Computed properties of Fe2SbAsS2 (P21)

Fe2SbAsS2 was built from FeSbS (P21/c) by replacing 50% of the Sb by As in an ordered pattern.

The geometry is from PBEsol (VASP, 450 eV cutoff) under symmetry constraints. Single-point runs followed with G0W0@PBE (VASP). Values from the machine-learned potential PET-OMat-S follow a separate relaxation.

Computing times, on virtual CPUs of a shared server
Method | k-points | One run
PBEsol (VASP) | 5×5×5 | 4.1 min on 1 CPU
r2SCAN (VASP) | 5×5×5 | 2.6 min on 4 CPUs
HSE06 (VASP) | 3×3×3 | 22 min on 16 CPUs
G0W0@PBE (VASP) | 2×2×2 | 9.5 min on 16 CPUs
PET-OMat-S | n/a | under 1 s on 1 CPU
One run is the wall time to compute the 12-atom cell from scratch, at fixed geometry with those k-points, plus any analysis of its bands, orbitals and charges, which differs between methods.

The G0W0@PBE gap is rough, as its k-mesh is coarse. The properties listed below are for a state with no moment on Fe. The formation energy's elemental references include the S8 molecule.

{"space_group": "P21 (No. 4)", "abc_angstrom": [5.823, 5.732, 5.824], "angles": [90, 112.43, 90], "sites": [["S", "2a", 0.576, 0.3596, 0.6455], ["S", "2a", 0.0761, 0.1341, 0.6477], ["Fe", "2a", 0.0539, 0.9876, 0.2903], ["Fe", "2a", 0.4523, 0.0155, 0.6992], ["As", "2a", 0.1214, 0.3674, 0.1473], ["Sb", "2a", 0.6214, 0.1358, 0.1457]]}

At 0 K, PET-OMat-S finds no imaginary vibration at the zone centre. Its PBEsol energy of mixing from FeSbS and FeAsS in the P21/c structure is +27 meV/atom.

Method | Band gap (eV) | Formation energy (eV/atom) | Volume per atom (Å³) | Bulk modulus (GPa)
PBEsol | 0.62 | −0.526 | 14.98 | n/a
G0W0@PBE | 1.03 | n/a | n/a | n/a
PET-OMat-S | n/a | −0.385 | 15.59 | 153

In PBEsol the gap is indirect; the valence edge is mainly Fe d; the conduction edge is mainly Fe d. The hybrid HSE06 in the program VASP disagrees on the band gap, giving 1.39 eV.